Monoclinic CaLuScTe2Se2 from first principles

This crystal was derived from CaY2Te4 (P2/m) by replacing 50% of the Te by Se in an ordered pattern, then replacing 50% of the Y by Sc in an ordered pattern, then replacing Y by Lu.

VASP relaxed the cell in PBEsol, with PBE PAW potentials (Ca_sv, Sc_sv, Se, Te, Lu), a 500 eV cutoff, Gaussian smearing of 0.02 eV. That geometry also served for the hybrid HSE06 (VASP) and PBE (GPAW). A copy was also relaxed with the machine-learned potential PET-OMat-S.

Computing times, on virtual CPUs of a shared server
Method | k-points | One run
PBEsol (VASP) | 4×7×4 | not given
PBE (GPAW) | 4×7×4 | 7.1 min on 2 CPUs
r2SCAN+SOC (VASP) | 4×7×4 | not given
HSE06 (VASP) | 2×4×2 | not given
PET-OMat-S | n/a | under 1 s on 1 CPU
One run is the wall time to compute the 7-atom cell from scratch, at fixed geometry with those k-points, plus any analysis of its bands, orbitals and charges, which differs between methods.

Spin-orbit coupling is left out of the properties listed below, though the crystal holds Te.

{"space_group": "P2/m (No. 10)", "abc_angstrom": [6.854, 4.115, 7.175], "angles": [90, 102.29, 90], "sites": [["Ca", "1g", 0.5, 0, 0.5], ["Sc", "1a", 0, 0, 0], ["Lu", "1e", 0.5, 0.5, 0], ["Te", "2n", 0.2061, 0.5, 0.2593], ["Se", "2m", 0.7239, 0, 0.2072]]}

Ca has 2 Se at 2.85 and 4 Te at 3.13 Å; Lu has 4 Se at 2.80 and 2 Te at 3.02 Å; Sc has 2 Se at 2.64 and 4 Te at 2.93 Å.

Property | Method and value
Band gap (eV) | PBEsol gives 0.44, HSE06 gives 1.31, PBE gives 0.52
Formation energy (eV/atom) | PBEsol gives −1.582, PET-OMat-S gives −1.598
Volume per atom (Å³) | PBEsol gives 28.24, PET-OMat-S gives 29.71
Bulk modulus (GPa) | PET-OMat-S gives 39
Harmonic-mean hole mass (m_e) | PBEsol gives 0.25, PBE gives 0.27
Highest TO phonon at Γ (cm⁻¹) | PBEsol gives 243, PET-OMat-S gives 233

In PBEsol the gap is direct; the valence edge is mainly Se p and Te p; the conduction edge is mainly Sc d.

At 0 K, PBEsol finds no imaginary vibration at the zone centre.